Relaxed structures: Cu2InGaSe2Te2

Biaxial strain was applied to Cu2InGaSe2Te2 in the (001) plane. Positive strain is tensile. Indices refer to the conventional cell of the ordered crystal (C2). On the tetragonal axes of the simpler crystal in which Se and Te aren't told apart, (001) is of the type {110}. The atoms and the rest of the lattice relaxed, so that the only stress is the imposed one.

Cu2InGaSe2Te2 (C2), -3% biaxial strain in the (001) plane, relaxed in r2SCAN:
{"group": "C2", "cell": {"a": 8.128, "b": 11.453, "c": 5.907, "beta": 133.28}, "sites": [["Cu", "2a", 0, 0.9944, 0], ["Cu", "2b", 0, 0.2698, 0.5], ["Ga", "2b", 0, 0.7635, 0.5], ["In", "2a", 0, 0.4982, 0], ["Se", "4c", 0.2354, 0.882, 0.4721], ["Te", "4c", 0.225, 0.143, 0.9871]]}

Cu2InGaSe2Te2 (C2), -3% biaxial strain in the (001) plane, relaxed in PBEsol:
{"group": "C2", "cell": {"a": 8.051, "b": 11.405, "c": 5.859, "beta": 133.16}, "sites": [["Cu", "2a", 0, 0.994, 0], ["Cu", "2b", 0, 0.27, 0.5], ["Ga", "2b", 0, 0.7632, 0.5], ["In", "2a", 0, 0.4977, 0], ["Se", "4c", 0.2354, 0.8822, 0.4678], ["Te", "4c", 0.2215, 0.1432, 0.9833]]}

Cu2InGaSe2Te2 (C2), -3% biaxial strain in the (001) plane, relaxed in r2SCAN+rVV10:
{"group": "C2", "cell": {"a": 8.085, "b": 11.394, "c": 5.877, "beta": 133.21}, "sites": [["Cu", "2a", 0, 0.9943, 0], ["Cu", "2b", 0, 0.2701, 0.5], ["Ga", "2b", 0, 0.7631, 0.5], ["In", "2a", 0, 0.4976, 0], ["Se", "4c", 0.235, 0.8822, 0.4711], ["Te", "4c", 0.2245, 0.1432, 0.9863]]}

Cu2InGaSe2Te2 (C2), -3% biaxial strain in the (001) plane, relaxed in HSE06:
{"group": "C2", "cell": {"a": 8.168, "b": 11.481, "c": 5.942, "beta": 133.39}, "sites": [["Cu", "2a", 0, 0.0063, 0], ["Cu", "2b", 0, 0.2307, 0.5], ["Ga", "2b", 0, 0.7363, 0.5], ["In", "2a", 0, 0.5006, 0], ["Se", "4c", 0.2428, 0.1179, 0.4796], ["Te", "4c", 0.2369, 0.8572, 0.0085]]}

Cu2InGaSe2Te2 (C2), -1.5% biaxial strain in the (001) plane, relaxed in r2SCAN:
{"group": "C2", "cell": {"a": 8.254, "b": 11.63, "c": 5.913, "beta": 134.11}, "sites": [["Cu", "2a", 0, 0.9958, 0], ["Cu", "2b", 0, 0.2706, 0.5], ["Ga", "2b", 0, 0.7648, 0.5], ["In", "2a", 0, 0.5005, 0], ["Se", "4c", 0.2354, 0.8806, 0.4726], ["Te", "4c", 0.2246, 0.1414, 0.9868]]}

Cu2InGaSe2Te2 (C2), -1.5% biaxial strain in the (001) plane, relaxed in PBEsol:
{"group": "C2", "cell": {"a": 8.176, "b": 11.581, "c": 5.862, "beta": 134.0}, "sites": [["Cu", "2a", 0, 0.9954, 0], ["Cu", "2b", 0, 0.2709, 0.5], ["Ga", "2b", 0, 0.7645, 0.5], ["In", "2a", 0, 0.5001, 0], ["Se", "4c", 0.2358, 0.8808, 0.4683], ["Te", "4c", 0.2208, 0.1416, 0.9828]]}

Cu2InGaSe2Te2 (C2), -1.5% biaxial strain in the (001) plane, relaxed in r2SCAN+rVV10:
{"group": "C2", "cell": {"a": 8.21, "b": 11.57, "c": 5.882, "beta": 134.06}, "sites": [["Cu", "2a", 0, 0.9956, 0], ["Cu", "2b", 0, 0.2709, 0.5], ["Ga", "2b", 0, 0.7646, 0.5], ["In", "2a", 0, 0.5002, 0], ["Se", "4c", 0.2353, 0.8807, 0.4717], ["Te", "4c", 0.2239, 0.1416, 0.986]]}

Cu2InGaSe2Te2 (C2), -1.5% biaxial strain in the (001) plane, relaxed in HSE06:
{"group": "C2", "cell": {"a": 8.294, "b": 11.659, "c": 5.945, "beta": 134.16}, "sites": [["Cu", "2a", 0, 0.0046, 0], ["Cu", "2b", 0, 0.2299, 0.5], ["Ga", "2b", 0, 0.735, 0.5], ["In", "2a", 0, 0.4986, 0], ["Se", "4c", 0.2435, 0.1192, 0.4799], ["Te", "4c", 0.2372, 0.8588, 0.0087]]}

Cu2InGaSe2Te2 (C2), +1.5% biaxial strain in the (001) plane, relaxed in r2SCAN:
{"group": "C2", "cell": {"a": 8.305, "b": 11.984, "c": 5.941, "beta": 134.28}, "sites": [["Cu", "2a", 0, 0.0017, 0], ["Cu", "2b", 0, 0.7288, 0.5], ["Ga", "2b", 0, 0.2329, 0.5], ["In", "2a", 0, 0.4958, 0], ["Se", "4c", 0.2354, 0.1215, 0.997], ["Te", "4c", 0.2245, 0.861, 0.4621]]}

Cu2InGaSe2Te2 (C2), +1.5% biaxial strain in the (001) plane, relaxed in PBEsol:
{"group": "C2", "cell": {"a": 8.232, "b": 11.934, "c": 5.882, "beta": 134.27}, "sites": [["Cu", "2a", 0, 0.0021, 0], ["Cu", "2b", 0, 0.7279, 0.5], ["Ga", "2b", 0, 0.233, 0.5], ["In", "2a", 0, 0.4959, 0], ["Se", "4c", 0.2365, 0.1215, 0.0035], ["Te", "4c", 0.2203, 0.8612, 0.4581]]}

Cu2InGaSe2Te2 (C2), +1.5% biaxial strain in the (001) plane, relaxed in r2SCAN+rVV10:
{"group": "C2", "cell": {"a": 8.258, "b": 11.923, "c": 5.906, "beta": 134.26}, "sites": [["Cu", "2a", 0, 0.0018, 0], ["Cu", "2b", 0, 0.728, 0.5], ["Ga", "2b", 0, 0.2331, 0.5], ["In", "2a", 0, 0.4959, 0], ["Se", "4c", 0.2354, 0.1216, 0.9978], ["Te", "4c", 0.2236, 0.8611, 0.4614]]}

Cu2InGaSe2Te2 (C2), +1.5% biaxial strain in the (001) plane, relaxed in HSE06:
{"group": "C2", "cell": {"a": 8.349, "b": 12.014, "c": 5.966, "beta": 134.25}, "sites": [["Cu", "2a", 0, 0.9984, 0], ["Cu", "2b", 0, 0.7707, 0.5], ["Ga", "2b", 0, 0.2671, 0.5], ["In", "2a", 0, 0.5044, 0], ["Se", "4c", 0.2455, 0.8788, 0.0102], ["Te", "4c", 0.2379, 0.1388, 0.4672]]}

Cu2InGaSe2Te2 (C2), +3% biaxial strain in the (001) plane, relaxed in r2SCAN:
{"group": "C2", "cell": {"a": 8.228, "b": 12.161, "c": 5.961, "beta": 133.62}, "sites": [["Cu", "2a", 0, 0.0006, 0], ["Cu", "2b", 0, 0.7289, 0.5], ["Ga", "2b", 0, 0.232, 0.5], ["In", "2a", 0, 0.4945, 0], ["Se", "4c", 0.2351, 0.1221, 0.9958], ["Te", "4c", 0.2249, 0.862, 0.4625]]}

Cu2InGaSe2Te2 (C2), +3% biaxial strain in the (001) plane, relaxed in PBEsol:
{"group": "C2", "cell": {"a": 8.148, "b": 12.111, "c": 5.899, "beta": 133.57}, "sites": [["Cu", "2a", 0, 0.0008, 0], ["Cu", "2b", 0, 0.7274, 0.5], ["Ga", "2b", 0, 0.2322, 0.5], ["In", "2a", 0, 0.4945, 0], ["Se", "4c", 0.2364, 0.1223, 0.0031], ["Te", "4c", 0.2202, 0.8623, 0.4583]]}

Cu2InGaSe2Te2 (C2), +3% biaxial strain in the (001) plane, relaxed in r2SCAN+rVV10:
{"group": "C2", "cell": {"a": 8.176, "b": 12.099, "c": 5.925, "beta": 133.57}, "sites": [["Cu", "2a", 0, 0.0006, 0], ["Cu", "2b", 0, 0.7278, 0.5], ["Ga", "2b", 0, 0.2321, 0.5], ["In", "2a", 0, 0.4945, 0], ["Se", "4c", 0.2352, 0.1225, 0.9968], ["Te", "4c", 0.2238, 0.8621, 0.4616]]}

Cu2InGaSe2Te2 (C2), +3% biaxial strain in the (001) plane, relaxed in HSE06:
{"group": "C2", "cell": {"a": 8.274, "b": 12.191, "c": 5.983, "beta": 133.54}, "sites": [["Cu", "2a", 0, 0.9997, 0], ["Cu", "2b", 0, 0.7702, 0.5], ["Ga", "2b", 0, 0.2681, 0.5], ["In", "2a", 0, 0.5057, 0], ["Se", "4c", 0.247, 0.8782, 0.0125], ["Te", "4c", 0.2381, 0.1379, 0.4683]]}

Cu2InGaSe2Te2 (C2), +3% biaxial strain in the (001) plane, other dimensions held, relaxed in r2SCAN:
{"group": "C2", "cell": {"a": 8.393, "b": 12.161, "c": 6.013, "beta": 134.14}, "sites": [["Cu", "2a", 0, 0.0013, 0], ["Cu", "2b", 0, 0.7306, 0.5], ["Ga", "2b", 0, 0.2323, 0.5], ["In", "2a", 0, 0.4956, 0], ["Se", "4c", 0.2352, 0.1212, 0.9956], ["Te", "4c", 0.2262, 0.861, 0.4636]]}

Cu2InGaSe2Te2 (C2), +3% biaxial strain in the (001) plane, other dimensions held, relaxed in PBEsol:
{"group": "C2", "cell": {"a": 8.329, "b": 12.111, "c": 5.959, "beta": 134.16}, "sites": [["Cu", "2a", 0, 0.0017, 0], ["Cu", "2b", 0, 0.729, 0.5], ["Ga", "2b", 0, 0.2328, 0.5], ["In", "2a", 0, 0.4958, 0], ["Se", "4c", 0.2365, 0.1212, 0.003], ["Te", "4c", 0.2213, 0.8612, 0.4592]]}

Cu2InGaSe2Te2 (C2), +3% biaxial strain in the (001) plane, other dimensions held, relaxed in r2SCAN+rVV10:
{"group": "C2", "cell": {"a": 8.35, "b": 12.099, "c": 5.981, "beta": 134.13}, "sites": [["Cu", "2a", 0, 0.0014, 0], ["Cu", "2b", 0, 0.7296, 0.5], ["Ga", "2b", 0, 0.2326, 0.5], ["In", "2a", 0, 0.4957, 0], ["Se", "4c", 0.2354, 0.1214, 0.9966], ["Te", "4c", 0.2252, 0.8611, 0.4627]]}

Cu2InGaSe2Te2 (C2), +3% biaxial strain in the (001) plane, other dimensions held, relaxed in HSE06:
{"group": "C2", "cell": {"a": 8.435, "b": 12.191, "c": 6.044, "beta": 134.15}, "sites": [["Cu", "2a", 0, 0.9992, 0], ["Cu", "2b", 0, 0.7683, 0.5], ["Ga", "2b", 0, 0.2679, 0.5], ["In", "2a", 0, 0.5047, 0], ["Se", "4c", 0.2479, 0.8791, 0.013], ["Te", "4c", 0.2376, 0.1388, 0.4695]]}
